Relaxed structures: SrMgRh4

One point defect at a time was put into SrMgRh4: Sr vacancy; Rh vacancy; O interstitial. The perfect cell has 24 atoms. Its lattice was held, and the atoms relaxed.

SrMgRh4 (F-43m), relaxed in PBEsol:
{"group": "F-43m", "cell": {"a": 7.436}, "sites": [["Mg", "4d", 0.25, 0.25, 0.75], ["Rh", "16e", 0.1244, 0.1244, 0.3756], ["Sr", "4a", 0, 0, 0]]}

SrMgRh4 (F-43m), relaxed in r2SCAN+D3(BJ)-ATM:
{"group": "F-43m", "cell": {"a": 7.464}, "sites": [["Mg", "4d", 0.25, 0.25, 0.75], ["Rh", "16e", 0.1244, 0.1244, 0.3756], ["Sr", "4a", 0, 0, 0]]}

A neutral Sr vacancy in SrMgRh4 (F-43m), 24-atom cell, relaxed in r2SCAN:
{"group": "P-43m", "cell": {"a": 7.485}, "sites": [["Mg", "4e", 0.2203, 0.2203, 0.7797], ["Rh", "4e", 0.3776, 0.3776, 0.3776], ["Rh", "12i", 0.1181, 0.1181, 0.3601], ["Sr", "3c", 0, 0.5, 0.5]]}

A neutral Sr vacancy in SrMgRh4 (F-43m), 24-atom cell, relaxed in PBEsol:
{"group": "P-43m", "cell": {"a": 7.436}, "sites": [["Mg", "4e", 0.2275, 0.2275, 0.7725], ["Rh", "4e", 0.3772, 0.3772, 0.3772], ["Rh", "12i", 0.1182, 0.1182, 0.3604], ["Sr", "3c", 0, 0.5, 0.5]]}

A neutral Sr vacancy in SrMgRh4 (F-43m), 24-atom cell, relaxed in r2SCAN+D3(BJ)-ATM:
{"group": "P-43m", "cell": {"a": 7.464}, "sites": [["Mg", "4e", 0.2216, 0.2216, 0.7784], ["Rh", "4e", 0.3775, 0.3775, 0.3775], ["Rh", "12i", 0.1181, 0.1181, 0.3602], ["Sr", "3c", 0, 0.5, 0.5]]}

A neutral Rh vacancy in SrMgRh4 (F-43m), 24-atom cell, relaxed in r2SCAN:
{"group": "R3m", "cell": {"a": 10.585, "c": 12.964}, "sites": [["Mg", "3a", 0, 0, 0.2571], ["Mg", "9b", 0.1759, 0.3518, 0.5767], ["Rh", "9b", 0.0818, 0.1635, 0.8026], ["Rh", "9b", 0.1617, 0.0809, 0.4511], ["Rh", "9b", 0.1687, 0.3375, 0.9593], ["Rh", "18c", 0.0835, 0.4154, 0.7921], ["Sr", "3a", 0, 0, 0.0099], ["Sr", "9b", 0.176, 0.352, 0.329]]}

A neutral Rh vacancy in SrMgRh4 (F-43m), 24-atom cell, relaxed in PBEsol:
{"group": "R3m", "cell": {"a": 10.517, "c": 12.88}, "sites": [["Mg", "3a", 0, 0, 0.2552], ["Mg", "9b", 0.1745, 0.3491, 0.5779], ["Rh", "9b", 0.0819, 0.1638, 0.8015], ["Rh", "9b", 0.1621, 0.081, 0.4518], ["Rh", "9b", 0.1687, 0.3374, 0.9591], ["Rh", "18c", 0.0836, 0.4157, 0.7921], ["Sr", "3a", 0, 0, 0.0083], ["Sr", "9b", 0.1751, 0.3503, 0.3296]]}

A neutral Rh vacancy in SrMgRh4 (F-43m), 24-atom cell, relaxed in r2SCAN+D3(BJ)-ATM:
{"group": "R3m", "cell": {"a": 10.556, "c": 12.928}, "sites": [["Mg", "3a", 0, 0, 0.2568], ["Mg", "9b", 0.1754, 0.3508, 0.577], ["Rh", "9b", 0.0818, 0.1636, 0.8018], ["Rh", "9b", 0.1618, 0.0809, 0.4518], ["Rh", "9b", 0.1687, 0.3375, 0.9592], ["Rh", "18c", 0.0834, 0.4154, 0.792], ["Sr", "3a", 0, 0, 0.0094], ["Sr", "9b", 0.1758, 0.3516, 0.3291]]}

A neutral O interstitial in SrMgRh4 (F-43m), 24-atom cell, relaxed in r2SCAN:
{"group": "Cmm2", "cell": {"a": 10.585, "b": 10.585, "c": 7.485}, "sites": [["Mg", "2a", 0, 0, 0.2166], ["Mg", "2b", 0, 0.5, 0.2562], ["Mg", "4c", 0.25, 0.25, 0.7556], ["O", "2a", 0, 0, 0.4797], ["Rh", "4d", 0.1184, 0.5, 0.6251], ["Rh", "4d", 0.1518, 0, 0.6388], ["Rh", "4e", 0, 0.1233, 0.8721], ["Rh", "4e", 0, 0.3712, 0.8765], ["Rh", "8f", 0.1223, 0.2481, 0.1252], ["Rh", "8f", 0.2365, 0.3751, 0.3706], ["Sr", "4d", 0.2452, 0.5, 0.0061], ["Sr", "4e", 0, 0.2335, 0.4977]]}

A neutral O interstitial in SrMgRh4 (F-43m), 24-atom cell, relaxed in PBEsol:
{"group": "Cmm2", "cell": {"a": 10.517, "b": 10.517, "c": 7.436}, "sites": [["Mg", "2a", 0, 0, 0.2157], ["Mg", "2b", 0, 0.5, 0.2542], ["Mg", "4c", 0.25, 0.25, 0.7548], ["O", "2a", 0, 0, 0.4815], ["Rh", "4d", 0.1188, 0.5, 0.6251], ["Rh", "4d", 0.1511, 0, 0.64], ["Rh", "4e", 0, 0.1237, 0.8722], ["Rh", "4e", 0, 0.3717, 0.8767], ["Rh", "8f", 0.123, 0.2482, 0.1246], ["Rh", "8f", 0.2376, 0.3751, 0.3711], ["Sr", "4d", 0.2454, 0.5, 0.0062], ["Sr", "4e", 0, 0.2346, 0.4974]]}

A neutral O interstitial in SrMgRh4 (F-43m), 24-atom cell, relaxed in r2SCAN+D3(BJ)-ATM:
{"group": "Cmm2", "cell": {"a": 10.556, "b": 10.556, "c": 7.464}, "sites": [["Mg", "2a", 0, 0, 0.2159], ["Mg", "2b", 0, 0.5, 0.2559], ["Mg", "4c", 0.25, 0.25, 0.7553], ["O", "2a", 0, 0, 0.4789], ["Rh", "4d", 0.1185, 0.5, 0.6254], ["Rh", "4d", 0.1516, 0, 0.6391], ["Rh", "4e", 0, 0.1234, 0.8721], ["Rh", "4e", 0, 0.3712, 0.8766], ["Rh", "8f", 0.1226, 0.2479, 0.1249], ["Rh", "8f", 0.2366, 0.3751, 0.371], ["Sr", "4d", 0.2451, 0.5, 0.0063], ["Sr", "4e", 0, 0.2337, 0.4975]]}
